Relaxed structures: Th2N2Se

In Th2N2Se, one Se atom in 5 was replaced by P, As or Br. All runs used one cell of 25 atoms, in which the atoms and the lattice relaxed.

Th2N2Se (I4/mmm), relaxed in PBEsol:
{"group": "I4/mmm", "cell": {"a": 3.977, "c": 12.525}, "sites": [["N", "4d", 0, 0.5, 0.25], ["Se", "2a", 0, 0, 0], ["Th", "4e", 0, 0, 0.3437]]}

P substituting for Se in Th2N2Se (I4/mmm), 1 in 5, spin-polarized, relaxed in PBEsol:
{"group": "I4/m", "cell": {"a": 8.877, "c": 12.444}, "sites": [["N", "4d", 0, 0.5, 0.25], ["N", "16i", 0.1003, 0.2001, 0.2506], ["P", "2a", 0, 0, 0], ["Se", "8h", 0.0978, 0.7002, 0.5], ["Th", "4e", 0, 0, 0.3445], ["Th", "16i", 0.0992, 0.7013, 0.155]]}

As substituting for Se in Th2N2Se (I4/mmm), 1 in 5, spin-polarized, relaxed in PBEsol:
{"group": "I4/m", "cell": {"a": 8.896, "c": 12.482}, "sites": [["As", "2a", 0, 0, 0], ["N", "4d", 0, 0.5, 0.25], ["N", "16i", 0.1001, 0.2002, 0.2501], ["Se", "8h", 0.0973, 0.7005, 0.5], ["Th", "4e", 0, 0, 0.3436], ["Th", "16i", 0.0999, 0.7003, 0.1555]]}

Br substituting for Se in Th2N2Se (I4/mmm), 1 in 5, spin-polarized, relaxed in PBEsol:
{"group": "I4/m", "cell": {"a": 8.922, "c": 12.515}, "sites": [["Br", "2a", 0, 0, 0], ["N", "4d", 0, 0.5, 0.25], ["N", "16i", 0.099, 0.2002, 0.2471], ["Se", "8h", 0.1054, 0.6994, 0.5], ["Th", "4e", 0, 0, 0.3424], ["Th", "16i", 0.1033, 0.6962, 0.1561]]}

Br substituting for Se in Th2N2Se (I4/mmm), 1 in 5, spin-polarized, relaxed in r2SCAN (doubtful):
{"group": "I4/m", "cell": {"a": 9.035, "c": 12.713}, "sites": [["Br", "2a", 0, 0, 0], ["N", "4d", 0, 0.5, 0.25], ["N", "16i", 0.0989, 0.2, 0.2469], ["Se", "8h", 0.1062, 0.6995, 0.5], ["Th", "4e", 0, 0, 0.3394], ["Th", "16i", 0.1034, 0.696, 0.1579]]}
